Relaxed structures: MnO

In MnO, one Mn atom in 16 was replaced by Sb or Au. All runs used one cell of 32 atoms, in which the atoms and the lattice relaxed.

Sb substituting for Mn in MnO (Fm-3m), 1 in 16, spin-polarized, not the ground state, relaxed in PBE (VASP):
{"group": "Im-3m", "cell": {"a": 9.023}, "sites": [["Mn", "6b", 0, 0, 0.5], ["Mn", "24h", 0, 0.2541, 0.2541], ["O", "8c", 0.25, 0.25, 0.25], ["O", "12d", 0, 0.25, 0.5], ["O", "12e", 0, 0, 0.2565], ["Sb", "2a", 0, 0, 0]]}

Au substituting for Mn in MnO (Fm-3m), 1 in 16, spin-polarized, not the ground state, relaxed in PBE (VASP):
{"group": "Im-3m", "cell": {"a": 8.998}, "sites": [["Au", "2a", 0, 0, 0], ["Mn", "6b", 0, 0, 0.5], ["Mn", "24h", 0, 0.2466, 0.2466], ["O", "8c", 0.25, 0.25, 0.25], ["O", "12d", 0, 0.25, 0.5], ["O", "12e", 0, 0, 0.2918]]}
